Relaxed structures: Ag2ScBO4

Shear strain was applied to Ag2ScBO4 between [100] and [001]. The strain is the decrease of the right angle between them, in hundredths of a radian. Only the atoms relaxed in the strained cells.

Ag2ScBO4 (I-4), relaxed in r2SCAN:
{"group": "I-4", "cell": {"a": 4.834, "c": 8.287}, "sites": [["Ag", "2a", 0, 0, 0], ["Ag", "2d", 0, 0.5, 0.75], ["B", "2c", 0, 0.5, 0.25], ["O", "8g", 0.1398, 0.2933, 0.3541], ["Sc", "2b", 0, 0, 0.5]]}

Ag2ScBO4 (I-4), +1.2% shear strain between [100] and [001], relaxed in r2SCAN:
8
Lattice="-2.3914 4.1294 -2.4169 2.4424 4.1577 2.4169 2.3914 -4.1294 -2.4169" pbc="T T T"
O 1.01 1.217 -3.111
B 0.013 2.072 -2.422
Ag 2.41 4.156 -2.401
O 0.691 2.918 -1.41
O 1.731 -1.179 -0.992
Ag 2.454 2.087 0.009
Sc 0.031 4.144 0.001
O 1.454 5.359 0.658

Ag2ScBO4 (I-4), +1.2% shear strain between [100] and [001], relaxed in PBEsol:
8
Lattice="-2.3561 4.1737 -2.3813 2.4064 4.2022 2.3813 2.3561 -4.1737 -2.3813" pbc="T T T"
O 0.996 1.232 -3.087
B 0.013 2.094 -2.387
Ag 2.368 4.201 -2.364
O 0.702 2.945 -1.388
O 1.686 -1.195 -0.978
Ag 2.421 2.111 0.011
Sc 0.032 4.188 0
O 1.431 5.421 0.668

Ag2ScBO4 (I-4), +2.4% shear strain between [100] and [001], relaxed in r2SCAN:
8
Lattice="-2.3659 4.1153 -2.4169 2.4679 4.1718 2.4169 2.3659 -4.1153 -2.4169" pbc="T T T"
O 1.02 1.223 -3.128
B 0.026 2.071 -2.426
Ag 2.407 4.167 -2.387
O 0.707 2.904 -1.405
O 1.722 -1.151 -0.985
Ag 2.489 2.106 0.019
Sc 0.062 4.144 0.002
O 1.49 5.367 0.643

Ag2ScBO4 (I-4), +2.4% shear strain between [100] and [001], relaxed in PBEsol:
8
Lattice="-2.331 4.1594 -2.3813 2.4315 4.2165 2.3813 2.331 -4.1594 -2.3813" pbc="T T T"
O 1.006 1.238 -3.105
B 0.026 2.093 -2.392
Ag 2.36 4.211 -2.347
O 0.718 2.93 -1.382
O 1.677 -1.166 -0.971
Ag 2.458 2.13 0.021
Sc 0.064 4.189 0
O 1.468 5.429 0.652

Ag2ScBO4 (I-4), +3.6% shear strain between [100] and [001], relaxed in r2SCAN:
8
Lattice="-2.3404 4.1011 -2.4169 2.4934 4.1859 2.4169 2.3404 -4.1011 -2.4169" pbc="T T T"
O 1.03 1.229 -3.144
B 0.038 2.071 -2.431
Ag 2.408 4.175 -2.372
O 0.722 2.893 -1.4
O 1.711 -1.125 -0.98
Ag 2.521 2.125 0.026
Sc 0.094 4.145 0.004
O 1.526 5.375 0.629

Ag2ScBO4 (I-4), +3.6% shear strain between [100] and [001], relaxed in PBEsol:
8
Lattice="-2.3059 4.1451 -2.3813 2.4566 4.2308 2.3813 2.3059 -4.1451 -2.3813" pbc="T T T"
O 1.015 1.243 -3.121
B 0.038 2.092 -2.397
Ag 2.359 4.219 -2.332
O 0.733 2.918 -1.378
O 1.667 -1.14 -0.967
Ag 2.49 2.152 0.031
Sc 0.096 4.19 0.001
O 1.503 5.438 0.639
